Relaxed structures: BaAg12

One point defect at a time was put into BaAg12: Ag vacancy (site 1 of 3); Ag interstitial. The perfect cell has 26 atoms. Its lattice was held, and the atoms relaxed.

BaAg12 (C2/m), relaxed in r2SCAN:
{"group": "C2/m", "cell": {"a": 11.112, "b": 9.61, "c": 5.579, "beta": 120.14}, "sites": [["Ag", "4e", 0.25, 0.25, 0], ["Ag", "4f", 0.25, 0.25, 0.5], ["Ag", "4g", 0, 0.3556, 0], ["Ag", "4h", 0, 0.2296, 0.5], ["Ag", "4i", 0.1444, 0.5, 0.6455], ["Ag", "4i", 0.2295, 0, 0.7297], ["Ba", "2a", 0, 0, 0]]}

BaAg12 (C2/m), relaxed in PBEsol:
{"group": "C2/m", "cell": {"a": 10.961, "b": 9.473, "c": 5.515, "beta": 120.21}, "sites": [["Ag", "4e", 0.25, 0.25, 0], ["Ag", "4f", 0.25, 0.25, 0.5], ["Ag", "4g", 0, 0.3552, 0], ["Ag", "4h", 0, 0.2282, 0.5], ["Ag", "4i", 0.1448, 0.5, 0.6454], ["Ag", "4i", 0.2281, 0, 0.7282], ["Ba", "2a", 0, 0, 0]]}

A neutral Ag vacancy (site 1 of 3) in BaAg12 (C2/m), 26-atom cell, relaxed in r2SCAN:
25
Lattice="-4.8052 4.8052 -2.7897 -4.8052 -4.8052 -2.7897 -4.8052 4.8052 8.369" pbc="T T T"
Ag -7.397 0.08 -2.874
Ag -9.544 2.243 -2.871
Ag -4.796 1.379 -2.777
Ag -7.186 2.432 -1.478
Ag -7.204 -2.37 -1.401
Ag -2.403 2.403 -1.395
Ag -6.194 0.016 -0.047
Ag -3.419 0.015 0.011
Ba 0 0 0
Ag -4.813 2.614 -0.005
Ag -9.603 3.406 -0.041
Ag -7.028 4.809 -0.007
Ag -7.208 2.403 1.395
Ag -7.387 -0.004 2.797
Ag -4.812 1.399 2.83
Ag -9.602 2.192 2.795
Ag -10.997 4.79 2.779
Ag -8.221 4.79 2.837
Ba -4.805 4.805 2.79
Ag -2.403 2.403 4.185
Ag -7.211 7.175 4.19
Ag -7.23 2.373 4.268
Ag -9.619 3.426 5.567
Ag -4.872 2.562 5.66
Ag -7.018 4.725 5.664

A neutral Ag vacancy (site 1 of 3) in BaAg12 (C2/m), 26-atom cell, relaxed in PBEsol:
25
Lattice="-4.7363 4.7363 -2.7576 -4.7363 -4.7363 -2.7576 -4.7363 4.7363 8.2729" pbc="T T T"
Ag -7.3 0.085 -2.852
Ag -9.409 2.206 -2.844
Ag -4.726 1.362 -2.737
Ag -7.082 2.403 -1.464
Ag -7.105 -2.327 -1.385
Ag -2.368 2.368 -1.379
Ag -6.111 0.023 -0.051
Ag -3.371 0.023 0.02
Ba 0 0 0
Ag -4.745 2.598 -0.006
Ag -9.463 3.355 -0.039
Ag -6.911 4.745 -0.008
Ag -7.104 2.368 1.379
Ag -10.838 4.714 2.737
Ag -7.298 -0.008 2.765
Ag -4.746 1.382 2.797
Ag -9.464 2.138 2.764
Ag -8.098 4.713 2.809
Ba -4.736 4.736 2.758
Ag -2.368 2.368 4.136
Ag -7.104 7.063 4.142
Ag -7.126 2.333 4.221
Ag -9.483 3.374 5.494
Ag -4.8 2.531 5.602
Ag -6.909 4.651 5.609

A neutral Ag interstitial in BaAg12 (C2/m), 26-atom cell, relaxed in r2SCAN:
27
Lattice="-4.8052 4.8052 -2.7897 -4.8052 -4.8052 -2.7897 -4.8052 4.8052 8.369" pbc="T T T"
Ba -9.586 0 -5.554
Ag -7.206 -2.372 -4.176
Ag -7.206 2.372 -4.176
Ag -9.648 2.099 -2.754
Ag -7.666 0 -2.626
Ag -4.794 -1.376 -2.395
Ag -4.794 1.376 -2.395
Ag -7.198 -2.389 -1.411
Ag -7.198 2.389 -1.411
Ag -9.524 3.407 -0.303
Ag -6.926 4.805 -0.145
Ag -6.231 0 0.023
Ag -3.442 0 -0.016
Ag -4.843 2.706 0.035
Ag -11.242 4.805 1.29
Ag -7.301 -2.248 1.368
Ag -7.301 2.248 1.368
Ag -8.415 4.805 2.182
Ag -9.965 2.392 2.38
Ag -4.718 1.398 2.487
Ag -8.592 0 2.567
Ba -5.126 4.805 2.625
Ag -10.534 4.805 3.839
Ag -7.725 2.574 4.064
Ag -7.725 7.036 4.064
Ag -5.159 2.413 5.169
Ag -6.948 4.805 5.598

A neutral Ag interstitial in BaAg12 (C2/m), 26-atom cell, relaxed in PBEsol:
27
Lattice="-4.7363 4.7363 -2.7576 -4.7363 -4.7363 -2.7576 -4.7363 4.7363 8.2729" pbc="T T T"
Ba -9.45 0 -5.483
Ag -7.091 -2.335 -4.127
Ag -7.091 2.335 -4.127
Ag -9.504 2.054 -2.717
Ag -7.542 0 -2.597
Ag -4.726 -1.358 -2.352
Ag -4.726 1.358 -2.352
Ag -7.092 -2.359 -1.39
Ag -7.092 2.359 -1.39
Ag -9.388 3.361 -0.3
Ag -6.809 4.736 -0.136
Ag -6.129 0 0.023
Ag -3.379 0 -0.015
Ag -4.768 2.682 0.041
Ag -11.101 4.736 1.275
Ag -7.194 -2.207 1.357
Ag -7.194 2.207 1.357
Ag -8.279 4.736 2.15
Ag -9.837 2.366 2.324
Ag -8.505 0 2.543
Ag -4.652 1.375 2.457
Ba -5.042 4.736 2.594
Ag -10.354 4.736 3.794
Ag -7.644 2.536 4.014
Ag -7.644 6.937 4.014
Ag -5.101 2.37 5.082
Ag -6.849 4.736 5.524
